Crystal record: Mn5Rh (P4/mmm)

This crystal was built from Cr5Rh (P4/mmm) by replacing Cr by Mn.

Method
Structure relaxed by r2SCAN in our DFT code. Also run on that structure: PBEsol+SOC (VASP). Relaxed separately: PBEsol (our DFT code).

Computing times, on virtual CPUs of a shared AMD EPYC server
Method | k-points | One run
r2SCAN (our DFT code) | 14×14×5 | 2.1 min on 1 CPU
PBEsol (our DFT code) | 14×14×5 | 67 s on 1 CPU
PBEsol+SOC (VASP) | 14×14×5 | not given
MS2 (VASP) | 14×14×5 | not given
One run is the wall time to compute the 6-atom cell from scratch, at fixed geometry with those k-points, plus any analysis of its bands, orbitals and charges, which differs between methods.

r2SCAN tends to overstate a metal's moments. The formation energy's elemental references include antiferromagnetic fcc Mn. Bulk Mn5Rh was computed with parallel spins. At its relaxed geometry under PBEsol, the lower of two antiparallel starts ends within 15 meV per magnetic atom, so the true order is left open. That test may not hold for r2SCAN, which finds much larger moments.

Properties
Property | Method and value
Formation energy (eV/atom) | r2SCAN gives 0.002, PBEsol gives 0.073
Spin moment per atom (μB) | r2SCAN gives 3.37, PBEsol gives 1.26, PBEsol+SOC gives 3.10
Volume per atom (Å³) | r2SCAN gives 15.26, PBEsol gives 11.64
Bulk modulus (GPa) | r2SCAN gives 95, PBEsol gives 191

It has no band gap in r2SCAN, and the states at the Fermi level are mainly Mn d. rMS-RPBEl in the program VASP has no result, as it relaxes the crystal to another structure. The hybrid HSE06 in our DFT code has no result, as its electronic state failed the program's own checks.

Stability
At 0 K, PBEsol finds no imaginary vibration at the zone centre.

Structure
{"space_group": "P4/mmm (No. 123)", "abc_angstrom": [3.128, 3.128, 9.357], "angles": [90, 90, 90], "sites": [["Mn", "1a", 0, 0, 0], ["Mn", "2g", 0, 0, 0.3456], ["Mn", "2h", 0.5, 0.5, 0.1671], ["Rh", "1d", 0.5, 0.5, 0.5]]}